Relaxed structures: PbBr2

Biaxial strain was applied to a sheet of PbBr2 in its plane. Positive strain is tensile. Only the atoms relaxed in the strained cells.

A sheet of PbBr2, +1.2% biaxial strain in its plane, relaxed in PBEsol (GPAW):
3
Lattice="4.421 0 0 -2.2105 3.8287 0 0 0 16.3564" pbc="T T F"
Br 2.21 1.276 6.542
Pb 0 0 8.178
Br 0 2.552 9.815

A sheet of PbBr2, +2.4% biaxial strain in its plane, relaxed in PBEsol (GPAW):
3
Lattice="4.4734 0 0 -2.2367 3.8741 0 0 0 16.3564" pbc="T T F"
Br 2.237 1.291 6.575
Pb 0 0 8.178
Br 0 2.583 9.781

A sheet of PbBr2, +4.8% biaxial strain in its plane, relaxed in PBEsol (GPAW):
3
Lattice="4.5782 0 0 -2.2891 3.9649 0 0 0 16.3564" pbc="T T F"
Br 2.289 1.322 6.645
Pb 0 0 8.178
Br 0 2.643 9.712
